DyNi12B6 (R-3m)

The starting structure is Materials Project mp-1105834.

VASP relaxed the atoms and the lattice in PBE, with PBE PAW potentials (B, Ni_pv, Dy_3), a 520 eV cutoff, Gaussian smearing of 0.1 eV and 5×5×5 k-points along the computed cell's own vectors. The spins are collinear and spin–orbit coupling is left out, so no moment has an orbital part. An atom's moment is the part within a sphere round it, so the atoms' moments needn't add up to the cell's.

Computing times, on virtual CPUs of a shared Intel Xeon server
Method | k-points | Work | Runs | Total CPU time
PBE (VASP) | 5×5×5 | 1 cell of 19 atoms, relaxed | 4 | 2.4 h
A total includes any relaxation, mostly from another method's geometry, and further runs for band edges, spin states, other properties or references, whose cells and meshes can differ.

The 4f electrons of Dy are frozen in the core, as in Dy³⁺, so no computed moment includes theirs. By Hund's rules the free ion has 10 μB, from spin and orbit together, and a crystal's field can lower that. The PBE formation energy is against the pure elements, each relaxed by the same method, and has no fitted corrections. In a test on known compounds, such values lay typically 0.05 eV per atom from measured enthalpies, and over 0.18 in one case of ten. It doesn't show whether the crystal is stable against other compounds.

The crystal is trigonal, R-3m (No. 166, hexagonal axes), with a = 9.471 Å, c = 7.361 Å. These and the sites are of the conventional cell, and the computed one has 19 atoms.

Element | Site | Position | Spin moment in PBE, without the 4f electrons of Dy (μB)
B | 18h | 0.1878, 0.3756, 0.0482 | 0.00
Ni | 18g | 0, 0.3700, 1/2 | 0.00
Ni | 18h | 0.0889, 0.1777, 0.3637 | 0.00
Dy | 3a | 0, 0, 0 | 0.00

Property | Method and value
Net spin moment of the 19-atom cell, without the 4f electrons of Dy | PBE gives 0.00 μB
Formation energy | PBE gives −0.391 eV/atom
Volume | PBE gives 10.03 Å³ per atom

In PBE the state given has no atom with a moment of 0.1 μB or more, and no gap or one of under 0.1 eV. Its spins started with sizes of 1.5 μB on Ni. The crystal was first relaxed from a start with parallel spins, and two other patterns of signs were then tried at that geometry. Both ended with much the same moments as the first. An order that wasn't tried may lie lower. The relaxation kept the symmetry of the atoms and their starting spins. Any distortions of under 0.02 Å were then averaged out.